Relaxed structures: WCr4

Films of WCr4 with (110) faces were cut to different thicknesses. Each has the bulk's composition, and bare surfaces. Indices refer to the conventional cell of the ordered crystal (I4/m). On the cubic axes of the simpler crystal in which Cr and W aren't told apart, (110) is of the type {310}. The in-plane lattice was held at the bulk's, and all atoms relaxed.

The (110) surface of WCr4 (I4/m), 4.6 Å film, relaxed in r2SCAN (doubtful):
5
Lattice="2.9159 0 0 -1.458 4.6012 0 0 0 16.7218" pbc="T T F"
Cr 0 1.145 6.681
Cr 1.458 2.667 7.399
W 1.458 0 8.361
Cr 0 1.934 9.323
Cr 1.458 3.456 10.041

The (110) surface of WCr4 (I4/m), 4.6 Å film, relaxed in PBEsol:
5
Lattice="2.9006 0 0 -1.4503 4.5774 0 0 0 16.7218" pbc="T T F"
Cr 0 1.143 6.69
Cr 1.45 2.663 7.403
W 1.45 0 8.361
Cr 0 1.914 9.319
Cr 1.45 3.434 10.032

The (110) surface of WCr4 (I4/m), 9.2 Å film, relaxed in r2SCAN (doubtful):
10
Lattice="2.9159 0 0 -1.458 4.6012 0 0 0 21.2993" pbc="T T F"
Cr 0 1.206 6.657
Cr 1.458 2.671 7.443
W 1.458 0.006 8.312
Cr 0 1.869 9.33
Cr 1.458 3.666 10.218
Cr 1.458 0.936 11.081
Cr 0 2.732 11.969
W 1.458 4.595 12.987
Cr 1.458 1.93 13.856
Cr 0 3.395 14.643

The (110) surface of WCr4 (I4/m), 9.2 Å film, relaxed in PBEsol:
10
Lattice="2.9006 0 0 -1.4503 4.5774 0 0 0 21.2993" pbc="T T F"
Cr 0 1.196 6.682
Cr 1.45 2.664 7.446
W 1.45 0.001 8.332
Cr 0 1.859 9.334
Cr 1.45 3.648 10.218
Cr 1.45 0.93 11.081
Cr 0 2.719 11.965
W -1.45 4.577 12.967
Cr 1.45 1.914 13.853
Cr 0 3.381 14.618

The (110) surface of WCr4 (I4/m), 13.7 Å film, relaxed in r2SCAN (doubtful):
15
Lattice="2.9159 0 0 -1.458 4.6012 0 0 0 25.8767" pbc="T T F"
Cr 0 1.217 6.645
Cr 1.458 2.676 7.433
W 1.458 0.014 8.301
Cr 0 1.88 9.322
Cr 1.458 3.681 10.201
Cr 1.458 0.961 11.061
Cr 0 2.734 11.993
W 0 0 12.938
Cr 1.458 1.867 13.884
Cr 0 3.64 14.816
Cr 0 0.921 15.676
Cr 1.458 2.721 16.555
W 0 4.587 17.576
Cr 0 1.926 18.444
Cr 1.458 3.385 19.232

The (110) surface of WCr4 (I4/m), 13.7 Å film, relaxed in PBEsol:
15
Lattice="2.9006 0 0 -1.4503 4.5774 0 0 0 25.8767" pbc="T T F"
Cr 0 1.205 6.679
Cr 1.45 2.665 7.448
W 1.45 0.008 8.333
Cr 0 1.867 9.337
Cr 1.45 3.661 10.213
Cr 1.45 0.957 11.075
Cr 0 2.722 11.996
W 0 0 12.938
Cr 1.45 1.856 13.881
Cr 0 3.62 14.802
Cr 0 0.916 15.664
Cr 1.45 2.71 16.539
W 0 4.569 17.544
Cr 0 1.913 18.429
Cr 1.45 3.373 19.197
